Relaxed structures: YIrO4

Films of YIrO4 with (001) faces were cut to different thicknesses. Each has the bulk's composition, and bare surfaces. Indices refer to the conventional cell of the ordered crystal (P21/c). The in-plane lattice was held at the bulk's, and all atoms relaxed.

YIrO4 (P21/c), relaxed in PBEsol:
{"group": "P2_1/c", "cell": {"a": 7.522, "b": 5.278, "c": 7.288, "beta": 98.86}, "sites": [["Ir", "4e", 0.3407, 0.7271, 0.2018], ["O", "4e", 0.112, 0.5224, 0.1749], ["O", "4e", 0.1899, 0.0126, 0.12], ["O", "4e", 0.3341, 0.6238, 0.9462], ["O", "4e", 0.4391, 0.0934, 0.8095], ["Y", "4e", 0.1501, 0.2179, 0.3918]]}

The (001) surface of YIrO4 (P21/c), 3.6 Å film, relaxed in r2SCAN:
12
Lattice="7.5488 0 0 0 5.3019 0 0 0 15.8238" pbc="T T F"
O 2.237 3.352 6.362
O 6.751 0.083 7.102
Y 1.181 1.374 7.132
O 6.661 2.487 7.12
O 3.671 0.579 7.442
Ir 5.357 1.334 7.834
Ir 2.754 3.985 7.989
O 4.441 3.23 8.382
O 1.361 2.734 8.721
Y 6.931 4.025 8.692
O 1.451 5.138 8.703
O 5.874 0.701 9.462

The (001) surface of YIrO4 (P21/c), 3.6 Å film, relaxed in PBEsol:
12
Lattice="7.5225 0 0 0 5.2781 0 0 0 15.8238" pbc="T T F"
O 2.331 3.242 6.36
O 6.669 0.118 7.069
Y 1.156 1.422 7.152
O 6.7 2.51 7.173
O 3.636 0.505 7.587
Ir 5.328 1.372 7.856
Ir 2.755 4.011 7.968
O 4.448 3.144 8.237
Y 6.927 4.061 8.672
O 1.383 5.149 8.651
O 1.414 2.757 8.755
O 5.752 0.603 9.464

The (001) surface of YIrO4 (P21/c), 7.2 Å film, relaxed in r2SCAN:
24
Lattice="7.5488 0 0 0 5.3019 0 0 0 19.4252" pbc="T T F"
O 2.287 3.628 6.56
O 6.246 5.297 6.966
Y 1.55 1.624 7.059
O 7.014 2.422 7.343
O 3.612 0.556 7.409
Ir 5.379 1.451 7.672
O 4.486 3.067 8.17
Ir 2.958 4.151 8.267
O 1.298 5.265 8.527
Y 6.978 4.121 8.798
O 1.832 2.67 8.972
O 5.385 0.479 9.346
O 3.289 4.823 10.079
O 6.842 2.631 10.453
Y 1.696 1.181 10.627
O 7.376 0.037 10.898
Ir 5.716 1.151 11.158
O 4.188 2.235 11.255
Ir 3.295 3.85 11.753
O 5.062 4.746 12.016
O 1.659 2.88 12.083
Y 7.123 3.678 12.366
O 2.428 0.005 12.459
O 6.387 1.674 12.865

The (001) surface of YIrO4 (P21/c), 7.2 Å film, relaxed in PBEsol:
24
Lattice="7.5225 0 0 0 5.2781 0 0 0 19.4252" pbc="T T F"
O 2.267 3.614 6.562
O 6.231 5.261 6.997
Y 1.543 1.628 7.07
O 6.985 2.413 7.342
O 3.592 0.561 7.407
Ir 5.36 1.447 7.691
O 4.469 3.062 8.169
Ir 2.939 4.141 8.267
O 1.287 5.254 8.536
Y 6.954 4.103 8.802
O 1.812 2.671 8.976
O 5.354 0.466 9.373
O 3.29 4.812 10.052
O 6.832 2.607 10.449
Y 1.69 1.175 10.623
O 7.356 0.024 10.889
Ir 5.705 1.137 11.158
O 4.174 2.216 11.257
Ir 3.283 3.831 11.734
O 5.052 4.717 12.018
O 1.659 2.865 12.083
O 2.413 0.017 12.429
Y 7.101 3.65 12.355
O 6.377 1.664 12.864

The (001) surface of YIrO4 (P21/c), 10.8 Å film, relaxed in r2SCAN:
36
Lattice="7.5488 0 0 0 5.3019 0 0 0 23.0266" pbc="T T F"
O 2.34 3.553 6.537
O 6.329 0.021 6.997
Y 1.469 1.602 7.02
O 6.972 2.46 7.318
O 3.631 0.519 7.497
Ir 5.399 1.428 7.728
O 4.489 3.025 8.183
Ir 2.948 4.124 8.247
O 1.307 5.249 8.473
Y 6.99 4.105 8.849
O 1.757 2.65 8.894
O 5.357 0.431 9.398
O 3.146 4.597 10.134
Y 1.865 1.161 10.542
O 6.797 2.676 10.495
O 7.475 0.108 10.909
O 4.117 2.155 10.998
Ir 5.765 1.157 11.156
Ir 3.472 3.808 11.87
O 5.119 4.805 12.028
O 1.762 2.759 12.118
O 2.439 0.025 12.532
Y 7.372 3.811 12.485
O 6.091 1.946 12.893
O 3.879 3.082 13.629
O 7.48 5.301 14.133
Y 2.246 1.454 14.178
O 0.381 2.598 14.553
O 4.748 0.374 14.844
Ir 6.289 1.473 14.779
Ir 3.837 4.079 15.299
O 5.605 3.17 15.53
O 2.265 5.111 15.709
O 2.907 2.672 16.029
Y 0.219 4.253 16.007
O 6.896 0.902 16.49

The (001) surface of YIrO4 (P21/c), 10.8 Å film, relaxed in PBEsol:
36
Lattice="7.5225 0 0 0 5.2781 0 0 0 23.0266" pbc="T T F"
O 2.302 3.543 6.546
Y 1.464 1.604 7.035
O 6.312 5.278 7.039
O 6.942 2.448 7.319
O 3.615 0.513 7.495
Ir 5.38 1.421 7.742
O 4.445 2.997 8.178
Ir 2.931 4.104 8.257
O 1.313 5.245 8.5
O 1.713 2.66 8.91
Y 6.993 4.083 8.859
O 5.354 0.414 9.424
O 3.156 4.588 10.136
Y 1.866 1.154 10.547
O 6.765 2.668 10.501
O 7.459 0.106 10.915
O 4.097 2.145 10.979
Ir 5.744 1.146 11.158
Ir 3.46 3.785 11.869
O 5.107 4.784 12.048
O 1.745 2.745 12.111
O 2.44 0.028 12.526
Y 7.339 3.793 12.48
O 6.048 1.949 12.891
O 3.85 3.053 13.602
O 7.491 0.021 14.116
Y 2.211 1.444 14.168
O 0.369 2.606 14.527
O 4.759 0.358 14.849
Ir 6.273 1.465 14.769
Ir 3.824 4.06 15.284
O 5.589 3.152 15.531
O 2.262 5.087 15.708
O 2.892 2.639 15.988
Y 0.218 4.243 15.992
O 6.902 0.904 16.481
